Relaxed structures: La6IrCo

Films of La6IrCo with (10-10) faces were cut to different thicknesses. Each has the bulk's composition, and bare surfaces. The in-plane lattice was held at the bulk's, and all atoms relaxed.

La6IrCo (R-3), relaxed in PBEsol:
{"group": "R-3", "cell": {"a": 6.768, "c": 19.553}, "sites": [["Co", "3a", 0, 0, 0], ["Ir", "3b", 0, 0, 0.5], ["La", "18f", 0.0029, 0.6624, 0.5851]]}

The (10-10) surface of La6IrCo (R-3), 5.9 Å film, relaxed in r2SCAN:
24
Lattice="19.9769 0 0 0 6.8923 0 0 0 16.9926" pbc="T T F"
La 18.349 1.254 6.642
La 11.694 3.139 6.557
La 1.624 3.754 6.561
La 14.948 5.638 6.64
La 5.001 1.377 6.655
La 8.315 5.515 6.653
Co 6.659 0 8.496
Ir 16.647 0 8.496
La 1.499 0.304 8.499
La 8.22 2.01 8.495
La 14.903 2.333 8.495
Co 0.073 2.513 8.498
Ir 3.26 2.574 8.498
Ir 10.058 4.319 8.494
Co 13.245 4.379 8.494
La 18.392 4.56 8.498
La 5.098 4.882 8.497
La 11.819 6.588 8.494
La 5.003 1.378 10.34
La 8.317 5.515 10.338
La 18.347 1.254 10.352
La 11.694 3.138 10.432
La 1.624 3.754 10.436
La 14.946 5.638 10.35

The (10-10) surface of La6IrCo (R-3), 5.9 Å film, relaxed in PBEsol:
24
Lattice="19.5529 0 0 0 6.7666 0 0 0 16.9926" pbc="T T F"
La 11.448 3.156 6.565
La 1.585 3.612 6.584
La 4.874 1.243 6.665
La 18.044 1.184 6.671
La 8.154 5.523 6.655
La 14.556 5.581 6.662
Co 6.518 0 8.496
Ir 16.294 0 8.496
La 1.541 0.071 8.509
La 8.101 2.065 8.491
La 14.626 2.305 8.491
Co 0.147 2.368 8.506
Ir 3.162 2.408 8.504
Ir 9.873 4.359 8.488
Co 12.888 4.399 8.486
La 17.962 4.461 8.502
La 4.934 4.702 8.501
La 11.494 6.695 8.484
La 4.881 1.243 10.337
La 18.032 1.185 10.331
La 8.161 5.523 10.328
La 14.545 5.583 10.321
La 11.45 3.154 10.408
La 1.587 3.61 10.427

The (10-10) surface of La6IrCo (R-3), 7.8 Å film, relaxed in r2SCAN:
32
Lattice="19.9769 0 0 0 6.8923 0 0 0 18.946" pbc="T T F"
La 1.93 4.774 6.303
La 5.111 2.177 6.484
La 11.729 2.708 6.566
La 15.254 4.311 6.6
La 18.305 6.776 6.661
La 8.634 6.841 7.429
La 18.763 3.405 7.989
Co 13.171 3.285 8.123
Ir 3.337 3.504 8.192
Co 6.786 1.121 8.407
La 1.703 1.163 8.572
La 8.161 3.426 8.573
Ir 16.816 5.366 8.589
La 5.053 5.803 8.586
La 11.994 6.05 8.617
La 15.276 1.081 8.705
La 11.36 2.365 10.241
La 14.642 4.289 10.329
La 18.474 0.021 10.373
La 4.956 2.283 10.374
La 1.606 4.536 10.36
Ir 9.82 4.972 10.357
Co 19.849 2.326 10.539
Co 13.464 0.161 10.823
Ir 3.322 6.834 10.754
La 7.873 0.041 10.957
La 18.002 3.497 11.517
La 8.331 3.562 12.285
La 11.382 6.027 12.346
La 14.906 0.739 12.38
La 1.548 1.269 12.462
La 4.729 5.565 12.643

The (10-10) surface of La6IrCo (R-3), 7.8 Å film, relaxed in PBEsol:
32
Lattice="19.5529 0 0 0 6.7666 0 0 0 18.946" pbc="T T F"
La 1.819 4.695 6.375
La 4.976 2.095 6.506
La 11.315 2.758 6.59
La 14.908 4.181 6.7
La 17.925 6.565 6.85
La 8.591 6.659 7.407
Co 12.868 3.169 8.145
La 18.341 3.262 8.104
Ir 3.258 3.446 8.226
Co 6.589 1.089 8.37
La 7.958 3.336 8.508
La 11.859 5.991 8.536
La 1.67 1.113 8.581
La 4.988 5.689 8.585
La 15.019 1.095 8.819
Ir 16.408 5.185 8.764
La 11.052 2.288 10.127
Ir 9.662 4.965 10.182
La 18.112 0.047 10.438
La 4.848 2.27 10.365
La 14.212 4.159 10.41
La 1.53 4.461 10.361
Co 19.482 2.295 10.576
Ir 3.26 6.704 10.72
La 7.73 0.121 10.842
Co 13.202 0.214 10.801
La 17.479 3.491 11.54
La 8.145 3.585 12.096
La 11.162 5.969 12.246
La 14.756 0.626 12.356
La 1.541 1.288 12.44
La 4.699 5.455 12.571
